Relaxed structures: Fe7Pd

A uniaxial stress strained Fe7Pd along [100]. Positive strain is tensile. The atoms and the rest of the lattice relaxed, so that the only stress is the imposed one.

Fe7Pd (Cmmm), spin-polarized, relaxed in PBE (GPAW):
{"group": "Cmmm", "cell": {"a": 2.906, "b": 4.163, "c": 16.235}, "sites": [["Fe", "2d", 0, 0, 0.5], ["Fe", "4k", 0, 0, 0.2574], ["Fe", "4l", 0, 0.5, 0.1353], ["Fe", "4l", 0, 0.5, 0.3794], ["Pd", "2a", 0, 0, 0]]}

Fe7Pd (Cmmm), -1% uniaxial strain along [100], spin-polarized, relaxed in PBE (GPAW):
{"group": "Cmmm", "cell": {"a": 2.877, "b": 4.178, "c": 16.301}, "sites": [["Fe", "2d", 0, 0, 0.5], ["Fe", "4k", 0, 0, 0.2575], ["Fe", "4l", 0, 0.5, 0.1354], ["Fe", "4l", 0, 0.5, 0.3794], ["Pd", "2a", 0, 0, 0]]}

Fe7Pd (Cmmm), +1% uniaxial strain along [100], spin-polarized, relaxed in PBE (GPAW):
{"group": "Cmmm", "cell": {"a": 2.935, "b": 4.148, "c": 16.167}, "sites": [["Fe", "2d", 0, 0, 0.5], ["Fe", "4k", 0, 0, 0.2573], ["Fe", "4l", 0, 0.5, 0.1353], ["Fe", "4l", 0, 0.5, 0.3793], ["Pd", "2a", 0, 0, 0]]}

Fe7Pd (Cmmm), +2% uniaxial strain along [100], spin-polarized, relaxed in PBE (GPAW):
{"group": "Cmmm", "cell": {"a": 2.964, "b": 4.133, "c": 16.101}, "sites": [["Fe", "2d", 0, 0, 0.5], ["Fe", "4k", 0, 0, 0.2571], ["Fe", "4l", 0, 0.5, 0.1352], ["Fe", "4l", 0, 0.5, 0.3793], ["Pd", "2a", 0, 0, 0]]}

Fe7Pd (Cmmm), +2% uniaxial strain along [100], other dimensions held, spin-polarized, relaxed in PBE (GPAW):
{"group": "Cmmm", "cell": {"a": 2.964, "b": 4.163, "c": 16.235}, "sites": [["Fe", "2d", 0, 0, 0.5], ["Fe", "4k", 0, 0, 0.257], ["Fe", "4l", 0, 0.5, 0.1352], ["Fe", "4l", 0, 0.5, 0.3792], ["Pd", "2a", 0, 0, 0]]}
